Relaxed structures: In2Ga3NAs4

Biaxial strain was applied to In2Ga3NAs4 in the (0001) plane. Positive strain is tensile. Indices refer to the conventional cell of the ordered crystal (R3m). The atoms and the rest of the lattice relaxed, so that the only stress is the imposed one.

In2Ga3NAs4 (R3m), relaxed in SOGGA (VASP):
{"group": "R3m", "cell": {"a": 3.95, "c": 48.703}, "sites": [["As", "3a", 0, 0, 0.0558], ["As", "3a", 0, 0, 0.2455], ["As", "3a", 0, 0, 0.6553], ["As", "3a", 0, 0, 0.8453], ["Ga", "3a", 0, 0, 0.0059], ["Ga", "3a", 0, 0, 0.1956], ["Ga", "3a", 0, 0, 0.407], ["In", "3a", 0, 0, 0.6019], ["In", "3a", 0, 0, 0.791], ["N", "3a", 0, 0, 0.4467]]}

In2Ga3NAs4 (R3m), relaxed in r2SCAN+rVV10 (our DFT code):
{"group": "R3m", "cell": {"a": 3.959, "c": 48.685}, "sites": [["As", "3a", 0, 0, 0.1545], ["As", "3a", 0, 0, 0.3447], ["As", "3a", 0, 0, 0.7544], ["As", "3a", 0, 0, 0.9442], ["Ga", "3a", 0, 0, 0.5932], ["Ga", "3a", 0, 0, 0.8043], ["Ga", "3a", 0, 0, 0.9942], ["In", "3a", 0, 0, 0.2088], ["In", "3a", 0, 0, 0.3984], ["N", "3a", 0, 0, 0.5534]]}

In2Ga3NAs4 (R3m), relaxed in LDA (CP2K):
{"group": "R3m", "cell": {"a": 3.937, "c": 48.529}, "sites": [["As", "3a", 0, 0, 0.1546], ["As", "3a", 0, 0, 0.3447], ["As", "3a", 0, 0, 0.7544], ["As", "3a", 0, 0, 0.9442], ["Ga", "3a", 0, 0, 0.5932], ["Ga", "3a", 0, 0, 0.8043], ["Ga", "3a", 0, 0, 0.9941], ["In", "3a", 0, 0, 0.2088], ["In", "3a", 0, 0, 0.3982], ["N", "3a", 0, 0, 0.5533]]}

In2Ga3NAs4 (R3m), +1% biaxial strain in the (0001) plane, relaxed in r2SCAN (our DFT code):
{"group": "R3m", "cell": {"a": 4.015, "c": 48.603}, "sites": [["As", "3a", 0, 0, 0.1543], ["As", "3a", 0, 0, 0.3446], ["As", "3a", 0, 0, 0.7541], ["As", "3a", 0, 0, 0.9441], ["Ga", "3a", 0, 0, 0.5933], ["Ga", "3a", 0, 0, 0.8043], ["Ga", "3a", 0, 0, 0.9944], ["In", "3a", 0, 0, 0.2088], ["In", "3a", 0, 0, 0.3987], ["N", "3a", 0, 0, 0.5534]]}

In2Ga3NAs4 (R3m), +1% biaxial strain in the (0001) plane, relaxed in PBEsol (our DFT code):
{"group": "R3m", "cell": {"a": 4.002, "c": 48.562}, "sites": [["As", "3a", 0, 0, 0.1544], ["As", "3a", 0, 0, 0.3446], ["As", "3a", 0, 0, 0.7542], ["As", "3a", 0, 0, 0.9441], ["Ga", "3a", 0, 0, 0.5932], ["Ga", "3a", 0, 0, 0.8044], ["Ga", "3a", 0, 0, 0.9943], ["In", "3a", 0, 0, 0.209], ["In", "3a", 0, 0, 0.3985], ["N", "3a", 0, 0, 0.5533]]}

In2Ga3NAs4 (R3m), +1% biaxial strain in the (0001) plane, relaxed in r2SCAN+rVV10 (our DFT code):
{"group": "R3m", "cell": {"a": 3.999, "c": 48.434}, "sites": [["As", "3a", 0, 0, 0.1543], ["As", "3a", 0, 0, 0.3446], ["As", "3a", 0, 0, 0.7542], ["As", "3a", 0, 0, 0.9441], ["Ga", "3a", 0, 0, 0.5933], ["Ga", "3a", 0, 0, 0.8044], ["Ga", "3a", 0, 0, 0.9944], ["In", "3a", 0, 0, 0.2088], ["In", "3a", 0, 0, 0.3986], ["N", "3a", 0, 0, 0.5533]]}

In2Ga3NAs4 (R3m), +1% biaxial strain in the (0001) plane, relaxed in HSE06 (our DFT code):
{"group": "R3m", "cell": {"a": 4.024, "c": 48.588}, "sites": [["As", "3a", 0, 0, 0.1543], ["As", "3a", 0, 0, 0.3448], ["As", "3a", 0, 0, 0.754], ["As", "3a", 0, 0, 0.944], ["Ga", "3a", 0, 0, 0.5932], ["Ga", "3a", 0, 0, 0.8043], ["Ga", "3a", 0, 0, 0.9945], ["In", "3a", 0, 0, 0.2087], ["In", "3a", 0, 0, 0.3989], ["N", "3a", 0, 0, 0.5533]]}

In2Ga3NAs4 (R3m), +2% biaxial strain in the (0001) plane, relaxed in r2SCAN (our DFT code):
{"group": "R3m", "cell": {"a": 4.055, "c": 48.374}, "sites": [["As", "3a", 0, 0, 0.056], ["As", "3a", 0, 0, 0.2461], ["As", "3a", 0, 0, 0.6554], ["As", "3a", 0, 0, 0.8459], ["Ga", "3a", 0, 0, 0.0055], ["Ga", "3a", 0, 0, 0.1956], ["Ga", "3a", 0, 0, 0.4066], ["In", "3a", 0, 0, 0.6011], ["In", "3a", 0, 0, 0.7911], ["N", "3a", 0, 0, 0.4467]]}

In2Ga3NAs4 (R3m), +2% biaxial strain in the (0001) plane, relaxed in PBEsol (our DFT code):
{"group": "R3m", "cell": {"a": 4.041, "c": 48.287}, "sites": [["As", "3a", 0, 0, 0.1542], ["As", "3a", 0, 0, 0.3446], ["As", "3a", 0, 0, 0.754], ["As", "3a", 0, 0, 0.9439], ["Ga", "3a", 0, 0, 0.5934], ["Ga", "3a", 0, 0, 0.8045], ["Ga", "3a", 0, 0, 0.9945], ["In", "3a", 0, 0, 0.209], ["In", "3a", 0, 0, 0.3988], ["N", "3a", 0, 0, 0.5532]]}

In2Ga3NAs4 (R3m), +2% biaxial strain in the (0001) plane, relaxed in r2SCAN+rVV10 (our DFT code):
{"group": "R3m", "cell": {"a": 4.038, "c": 48.199}, "sites": [["As", "3a", 0, 0, 0.1541], ["As", "3a", 0, 0, 0.3445], ["As", "3a", 0, 0, 0.754], ["As", "3a", 0, 0, 0.9439], ["Ga", "3a", 0, 0, 0.5934], ["Ga", "3a", 0, 0, 0.8045], ["Ga", "3a", 0, 0, 0.9945], ["In", "3a", 0, 0, 0.2089], ["In", "3a", 0, 0, 0.3989], ["N", "3a", 0, 0, 0.5532]]}

In2Ga3NAs4 (R3m), +2% biaxial strain in the (0001) plane, relaxed in HSE06 (our DFT code):
{"group": "R3m", "cell": {"a": 4.064, "c": 48.394}, "sites": [["As", "3a", 0, 0, 0.1541], ["As", "3a", 0, 0, 0.3447], ["As", "3a", 0, 0, 0.7538], ["As", "3a", 0, 0, 0.9439], ["Ga", "3a", 0, 0, 0.5933], ["Ga", "3a", 0, 0, 0.8044], ["Ga", "3a", 0, 0, 0.9946], ["In", "3a", 0, 0, 0.2088], ["In", "3a", 0, 0, 0.399], ["N", "3a", 0, 0, 0.5533]]}

In2Ga3NAs4 (R3m), +3% biaxial strain in the (0001) plane, relaxed in r2SCAN (our DFT code):
{"group": "R3m", "cell": {"a": 4.095, "c": 48.148}, "sites": [["As", "3a", 0, 0, 0.1539], ["As", "3a", 0, 0, 0.3445], ["As", "3a", 0, 0, 0.7537], ["As", "3a", 0, 0, 0.9438], ["Ga", "3a", 0, 0, 0.5935], ["Ga", "3a", 0, 0, 0.8044], ["Ga", "3a", 0, 0, 0.9947], ["In", "3a", 0, 0, 0.2089], ["In", "3a", 0, 0, 0.3992], ["N", "3a", 0, 0, 0.5533]]}

In2Ga3NAs4 (R3m), +3% biaxial strain in the (0001) plane, relaxed in PBEsol (our DFT code):
{"group": "R3m", "cell": {"a": 4.081, "c": 48.043}, "sites": [["As", "3a", 0, 0, 0.154], ["As", "3a", 0, 0, 0.3445], ["As", "3a", 0, 0, 0.7537], ["As", "3a", 0, 0, 0.9438], ["Ga", "3a", 0, 0, 0.5934], ["Ga", "3a", 0, 0, 0.8046], ["Ga", "3a", 0, 0, 0.9947], ["In", "3a", 0, 0, 0.2091], ["In", "3a", 0, 0, 0.3991], ["N", "3a", 0, 0, 0.5531]]}

In2Ga3NAs4 (R3m), +3% biaxial strain in the (0001) plane, relaxed in SOGGA (VASP):
{"group": "R3m", "cell": {"a": 4.068, "c": 47.883}, "sites": [["As", "3a", 0, 0, 0.0563], ["As", "3a", 0, 0, 0.2462], ["As", "3a", 0, 0, 0.6556], ["As", "3a", 0, 0, 0.846], ["Ga", "3a", 0, 0, 0.0053], ["Ga", "3a", 0, 0, 0.1954], ["Ga", "3a", 0, 0, 0.4066], ["In", "3a", 0, 0, 0.6009], ["In", "3a", 0, 0, 0.7908], ["N", "3a", 0, 0, 0.447]]}

In2Ga3NAs4 (R3m), +3% biaxial strain in the (0001) plane, relaxed in r2SCAN+rVV10 (our DFT code):
{"group": "R3m", "cell": {"a": 4.078, "c": 47.961}, "sites": [["As", "3a", 0, 0, 0.1539], ["As", "3a", 0, 0, 0.3445], ["As", "3a", 0, 0, 0.7538], ["As", "3a", 0, 0, 0.9438], ["Ga", "3a", 0, 0, 0.5935], ["Ga", "3a", 0, 0, 0.8045], ["Ga", "3a", 0, 0, 0.9947], ["In", "3a", 0, 0, 0.209], ["In", "3a", 0, 0, 0.3991], ["N", "3a", 0, 0, 0.5532]]}

In2Ga3NAs4 (R3m), +3% biaxial strain in the (0001) plane, relaxed in HSE06 (our DFT code):
{"group": "R3m", "cell": {"a": 4.104, "c": 48.183}, "sites": [["As", "3a", 0, 0, 0.154], ["As", "3a", 0, 0, 0.3446], ["As", "3a", 0, 0, 0.7536], ["As", "3a", 0, 0, 0.9438], ["Ga", "3a", 0, 0, 0.5933], ["Ga", "3a", 0, 0, 0.8045], ["Ga", "3a", 0, 0, 0.9948], ["In", "3a", 0, 0, 0.2089], ["In", "3a", 0, 0, 0.3992], ["N", "3a", 0, 0, 0.5532]]}

In2Ga3NAs4 (R3m), +3% biaxial strain in the (0001) plane, relaxed in LDA (CP2K):
{"group": "R3m", "cell": {"a": 4.055, "c": 47.746}, "sites": [["As", "3a", 0, 0, 0.0562], ["As", "3a", 0, 0, 0.2463], ["As", "3a", 0, 0, 0.6555], ["As", "3a", 0, 0, 0.8461], ["Ga", "3a", 0, 0, 0.0052], ["Ga", "3a", 0, 0, 0.1955], ["Ga", "3a", 0, 0, 0.4064], ["In", "3a", 0, 0, 0.6009], ["In", "3a", 0, 0, 0.791], ["N", "3a", 0, 0, 0.4469]]}

In2Ga3NAs4 (R3m), +3% biaxial strain in the (0001) plane, other dimensions held, relaxed in r2SCAN (our DFT code):
{"group": "R3m", "cell": {"a": 4.095, "c": 48.838}, "sites": [["As", "3a", 0, 0, 0.154], ["As", "3a", 0, 0, 0.3446], ["As", "3a", 0, 0, 0.7538], ["As", "3a", 0, 0, 0.944], ["Ga", "3a", 0, 0, 0.5934], ["Ga", "3a", 0, 0, 0.8043], ["Ga", "3a", 0, 0, 0.9945], ["In", "3a", 0, 0, 0.2089], ["In", "3a", 0, 0, 0.399], ["N", "3a", 0, 0, 0.5536]]}

In2Ga3NAs4 (R3m), +3% biaxial strain in the (0001) plane, other dimensions held, relaxed in PBEsol (our DFT code):
{"group": "R3m", "cell": {"a": 4.081, "c": 48.83}, "sites": [["As", "3a", 0, 0, 0.1541], ["As", "3a", 0, 0, 0.3446], ["As", "3a", 0, 0, 0.7538], ["As", "3a", 0, 0, 0.944], ["Ga", "3a", 0, 0, 0.5933], ["Ga", "3a", 0, 0, 0.8043], ["Ga", "3a", 0, 0, 0.9945], ["In", "3a", 0, 0, 0.209], ["In", "3a", 0, 0, 0.3989], ["N", "3a", 0, 0, 0.5535]]}

In2Ga3NAs4 (R3m), +3% biaxial strain in the (0001) plane, other dimensions held, relaxed in r2SCAN+rVV10 (our DFT code):
{"group": "R3m", "cell": {"a": 4.078, "c": 48.685}, "sites": [["As", "3a", 0, 0, 0.1541], ["As", "3a", 0, 0, 0.3446], ["As", "3a", 0, 0, 0.7539], ["As", "3a", 0, 0, 0.9439], ["Ga", "3a", 0, 0, 0.5934], ["Ga", "3a", 0, 0, 0.8043], ["Ga", "3a", 0, 0, 0.9945], ["In", "3a", 0, 0, 0.2089], ["In", "3a", 0, 0, 0.3989], ["N", "3a", 0, 0, 0.5535]]}

In2Ga3NAs4 (R3m), +3% biaxial strain in the (0001) plane, other dimensions held, relaxed in HSE06 (our DFT code):
{"group": "R3m", "cell": {"a": 4.104, "c": 48.763}, "sites": [["As", "3a", 0, 0, 0.1541], ["As", "3a", 0, 0, 0.3447], ["As", "3a", 0, 0, 0.7537], ["As", "3a", 0, 0, 0.9439], ["Ga", "3a", 0, 0, 0.5933], ["Ga", "3a", 0, 0, 0.8043], ["Ga", "3a", 0, 0, 0.9946], ["In", "3a", 0, 0, 0.2088], ["In", "3a", 0, 0, 0.3991], ["N", "3a", 0, 0, 0.5534]]}
